Crystal record: NbAgCoNi3 (R3m)

This crystal was built from NbRhCo4 (F-43m) by replacing Rh by Ag, then replacing 75% of the Co by Ni in an ordered pattern.

How was it computed?
PBEsol: plane-wave DFT (our DFT code), gave the structure
MACE-MPA-0: machine-learned potential, relaxed for itself
r2SCAN: meta-GGA DFT (our DFT code), relaxed for itself

Computing times, on virtual CPUs of a shared AMD EPYC server
Method | k-points | One run
PBEsol (our DFT code) | 9×9×9 | 44 s on 1 CPU
r2SCAN (our DFT code) | 9×9×9 | 40 s on 1 CPU
RPA@PBEsol (VASP) | n/a | not given
MACE-MPA-0 | n/a | under 1 s on 1 CPU
PBEsol+DMFT (w2dynamics) | 12×12×12 | not given
One run is the wall time to compute the 6-atom cell from scratch, at fixed geometry with those k-points, plus any analysis of its bands, orbitals and charges, which differs between methods. The RPA's time for a cell covers about twenty starts of its program, on the primitive cell and several k-meshes, which count as one run. DMFT's k-points and times are for primitive cells, which can have fewer atoms, and one run covers its bands and all the iterations of its loop.

The properties listed below are for a state with no moment on Co or Ni. The density of states is a broadened average over interpolated bands, and can be 20% or more from the value at the Fermi level itself.

Where are the atoms?
data_NbAgCoNi3
_symmetry_space_group_name_H-M 'R3m'
_symmetry_Int_Tables_number 160
_cell_length_a 4.688
_cell_length_b 4.688
_cell_length_c 11.554
_cell_angle_alpha 90
_cell_angle_beta 90
_cell_angle_gamma 120
loop_
_atom_site_label
_atom_site_fract_x
_atom_site_fract_y
_atom_site_fract_z
Co1 0 0 0.6251
Ni1 0.0007 0.5003 0.1255
Nb1 0 0 0.9987
Ag1 0 0 0.2497

What is known of its stability?
At 0 K, PBEsol finds no imaginary vibration at the zone centre. Its PBEsol energy of mixing from NbAgCo4 and NbAgNi4 in the F-43m structure is +9 meV/atom. The RPA's numerical error is about 5 meV per atom in a crystal with a clear gap and 15 in one without (40 in a magnetic metal), or at times three times that, so it doesn't resolve smaller differences. Its formation energies count from magnetic elements whose own energies can be 0.1 to 0.2 eV per atom off. In RPA@PBEsol (VASP), at the PBEsol geometry and so with some strain energy, this crystal's formation energy from the elements is −0.074 eV/atom, and its energy of mixing from NbAgCo4 and NbAgNi4 in the F-43m structure is −0.8 meV/atom.

What does the calculation predict?
Property | Method and value
Formation energy (eV/atom) | PBEsol gives −0.127, MACE-MPA-0 gives −0.080, r2SCAN gives −0.030
Volume per atom (Å³) | PBEsol gives 12.21, MACE-MPA-0 gives 12.90, r2SCAN gives 12.37
Bulk modulus (GPa) | PBEsol gives 227, MACE-MPA-0 gives 203, r2SCAN gives 221
Density of states within 0.4 eV of E_F (states/eV per atom) | PBEsol gives 0.90, r2SCAN gives 0.83

It has no band gap in PBEsol, and the states at the Fermi level are mainly Ni d and Co d. Dynamical mean-field theory (PBEsol+DMFT in w2dynamics; U = 7.3 eV and J = 0.88 eV on Co d; U = 3 eV and J = 0.48 eV on Nb d; U = 8.5 eV and J = 0.93 eV on Ni d) describes the paramagnet at 600 K. Such results depend on U and J. The paramagnet is a Fermi liquid. It has a mass enhancement of 1.5 and no large unscreened d moment.